Computed properties of Li2Ag4PtNi (R-3m)

Li2Ag4PtNi was derived from Li2Mg4PtNi (R-3m; itself made from LiMg2Pt by substitution) by replacing Mg by Ag.

We optimised the atoms and lattice with plane-wave PBE in VASP, keeping the symmetry. For comparison we relaxed it with the machine-learned potential PET-OMat-S.

Computing times, on virtual CPUs of a shared server
Method | k-points | One run
PBE (VASP) | 9×9×9 | 2.5 min on 4 CPUs
r2SCAN+rVV10 (VASP) | 9×9×9 | 9.5 min on 16 CPUs
PET-OMat-S | n/a | under 1 s on 1 CPU
One run is the wall time to compute the 8-atom cell from scratch, at fixed geometry with those k-points, plus any analysis of its bands, orbitals and charges, which differs between methods.

The density of states is a broadened average over interpolated bands, and can be 20% or more from the value at the Fermi level itself. The properties listed below are for a state with no moment on Ni.

data_Li2Ag4PtNi
_symmetry_space_group_name_H-M 'R-3m'
_symmetry_Int_Tables_number 166
_cell_length_a 4.445
_cell_length_b 4.445
_cell_length_c 21.821
_cell_angle_alpha 90
_cell_angle_beta 90
_cell_angle_gamma 120
loop_
_atom_site_label
_atom_site_fract_x
_atom_site_fract_y
_atom_site_fract_z
Li1 0 0 0.2549
Ag1 0 0 0.3807
Ag2 0 0 0.1294
Ni1 0 0 0.5
Pt1 0 0 0

Formation energy (eV/atom): PBE gives −0.097, PET-OMat-S gives −0.107
Volume per atom (Å³): PBE gives 15.56, PET-OMat-S gives 15.51
Bulk modulus (GPa): PET-OMat-S gives 88
Density of states at E_F (states/eV per atom): PBE gives 0.36

It has no band gap in PBE.

At 0 K, PET-OMat-S finds no imaginary vibration in a supercell of 32 atoms.